Relaxed structures: WP

One point defect at a time was put into WP: W vacancy; P-on-W antisite; W interstitial. The perfect cell has 36 atoms. Its lattice was held, and the atoms relaxed.

A neutral W vacancy in WP (P-6m2), 36-atom cell, relaxed in PBEsol (VASP):
{"group": "R3m", "cell": {"a": 9.643, "c": 19.154}, "sites": [["P", "9b", 0.2143, 0.1071, 0.0821], ["P", "9b", 0.2147, 0.1073, 0.9185], ["P", "9b", 0.2208, 0.4415, 0.9172], ["P", "9b", 0.2208, 0.4416, 0.0829], ["P", "9b", 0.2209, 0.1104, 0.5823], ["P", "9b", 0.2214, 0.1107, 0.7504], ["W", "3a", 0, 0, 0.1656], ["W", "3a", 0, 0, 0.3329], ["W", "3a", 0, 0, 0.499], ["W", "3a", 0, 0, 0.667], ["W", "3a", 0, 0, 0.8353], ["W", "18c", 0.0019, 0.3352, 0.5], ["W", "18c", 0.002, 0.3343, 0.3333]]}

A neutral P-on-W antisite in WP (P-6m2), 36-atom cell, relaxed in PBEsol (VASP):
36
Lattice="4.8213 -2.7836 6.3848 0 -5.5672 -6.3848 4.8213 2.7836 -6.3848" pbc="T T T"
W 4.787 -2.795 -9.547
P 3.191 -3.716 -7.976
P 6.411 -3.741 -7.965
P 4.779 -0.914 -7.965
W 6.401 -5.574 -6.368
P 0.702 -5.153 -6.374
W 4.809 -2.781 -6.379
W 7.965 -2.745 -6.382
W 6.419 -0.067 -6.382
P 3.203 -3.709 -4.785
P 6.413 -3.73 -4.782
P 4.79 -0.919 -4.782
W 3.161 -5.579 -3.212
W 6.399 -5.583 -3.177
W 1.563 -2.81 -3.212
W 4.804 -2.784 -3.193
W 7.985 -2.76 -3.163
W 3.178 -0.004 -3.177
W 6.416 -0.041 -3.163
P 4.733 -6.509 -1.6
P 3.194 -3.714 -1.631
P 6.398 -3.709 -1.591
P 1.543 -0.984 -1.6
P 4.801 -0.942 -1.591
P 8.087 -0.889 -1.522
W 6.398 -5.558 0.006
W 4.794 -2.79 0.01
W 8.008 -2.791 0.017
W 3.199 -0.018 0.006
P 4.723 -6.52 1.605
P 3.185 -3.719 1.619
P 6.405 -3.715 1.612
P 1.528 -0.987 1.605
P 4.798 -0.933 1.612
P 8.073 -0.897 1.587
W 4.777 -2.8 3.192
